Computed properties of MoWRh3Co3 (P-4m2)

This crystal was derived from TiWRh3Co3 (P-4m2; itself made from TaCo3 by substitution) by replacing Ti by Mo.

The geometry is from PBE (420 eV cutoff) under symmetry constraints. Values from the machine-learned potential SevenNet-0 follow a separate relaxation.

Computing times, on virtual CPUs of a shared Intel Xeon (Granite Rapids) server
Method | k-points | Work | Runs | Total CPU time
PBE | 10×10×5 | 4 cells of 8 atoms, relaxed | 27 | 81 min
SevenNet-0 | n/a | 4 cells of 8 atoms, relaxed, with phonons and elastic constants | 138 | 0.8 min
This crystal was computed as one of a series. A total includes any relaxation, mostly from another method's geometry, and further runs for band edges, spin states, other properties or references, whose cells and meshes can differ.

The density of states is a broadened average over interpolated bands, and can be 20% or more from the value at the Fermi level itself. Bulk MoWRh3Co3 was computed with parallel spins. At its relaxed geometry under PBE, one antiparallel start ends within 15 meV per magnetic atom, so the true order is left open.

Tetragonal, P-4m2 (No. 115), with a = 3.729 Å, c = 7.522 Å
Mo 1d (0, 0, 1/2)
Co 1b (1/2, 1/2, 0), 2g (0, 1/2, 0.244)
Rh 2g (1/2, 0, 0.244), 1c (1/2, 1/2, 1/2)
W 1a (0, 0, 0)

Property | PBE | SevenNet-0
Formation energy (eV/atom) | −0.091 | −0.133
Spin moment per atom (μB) | 0.16 | n/a
Volume per atom (Å³) | 13.07 | 13.23
Bulk modulus (GPa) | n/a | 224
Density of states at E_F (states/eV per atom) | 0.82 | n/a

It has no band gap in PBE, and the states at the Fermi level are mainly Co d and Rh d.

At 0 K, SevenNet-0 finds it unstable, with imaginary vibration in a supercell of 32 atoms (down to 39i cm⁻¹).